Trigonal NbRe3S4Te4 from first principles

NbRe3S4Te4 was modelled from MoRe3S4Te4 (R3m; itself made from ReSTe by substitution) by replacing Mo by Nb.

Method
We optimised the atoms and lattice with plane-wave r2SCAN in our DFT code, keeping the symmetry. For comparison we relaxed it with PBEsol (VASP) and the machine-learned potential PET-MAD-S 1.6.

Computing times, on virtual CPUs of a shared Intel Xeon (Granite Rapids) server
Method | k-points | One run
r2SCAN (our DFT code) | 5×5×5 | 3.3 min on 1 CPU
r2SCAN (VASP) | 5×5×5 | not given
PBEsol (VASP) | 5×5×5 | not given
r2SCAN+SOC (our DFT code) | 5×5×5 | 6.7 min on 2 CPUs
PET-MAD-S 1.6 | n/a | under 1 s on 1 CPU
One run is the wall time to compute the 12-atom cell from scratch, at fixed geometry with those k-points, plus any analysis of its bands, orbitals and charges, which differs between methods.

The density of states is a broadened average over interpolated bands, and can be 20% or more from the value at the Fermi level itself. The formation energy's elemental references include the S8 molecule.

Structure
data_NbRe3S4Te4
_symmetry_space_group_name_H-M 'R3m'
_symmetry_Int_Tables_number 160
_cell_length_a 7.085
_cell_length_b 7.085
_cell_length_c 18.59
_cell_angle_alpha 90
_cell_angle_beta 90
_cell_angle_gamma 120
loop_
_atom_site_label
_atom_site_fract_x
_atom_site_fract_y
_atom_site_fract_z
S1 0.3499 0.1749 0.0393
S2 0 0 0.8752
Nb1 0 0 0.0934
Te1 0 0 0.3702
Te2 0.1638 0.3276 0.2142
Re1 0.4066 0.2033 0.3003

Properties
Property | Method and value
Formation energy (eV/atom) | r2SCAN gives −0.573, PBEsol gives −0.525, PET-MAD-S 1.6 gives −0.589
Volume per atom (Å³) | r2SCAN gives 22.45, PBEsol gives 21.60, PET-MAD-S 1.6 gives 22.15
Bulk modulus (GPa) | PET-MAD-S 1.6 gives 63
Density of states within 0.4 eV of E_F (states/eV per atom) | r2SCAN gives 0.37, PBEsol gives 0.39

It has no band gap in r2SCAN, and the states at the Fermi level are mainly Te p and Re d.

Stability
At 0 K, PET-MAD-S 1.6 finds no imaginary vibration at the zone centre.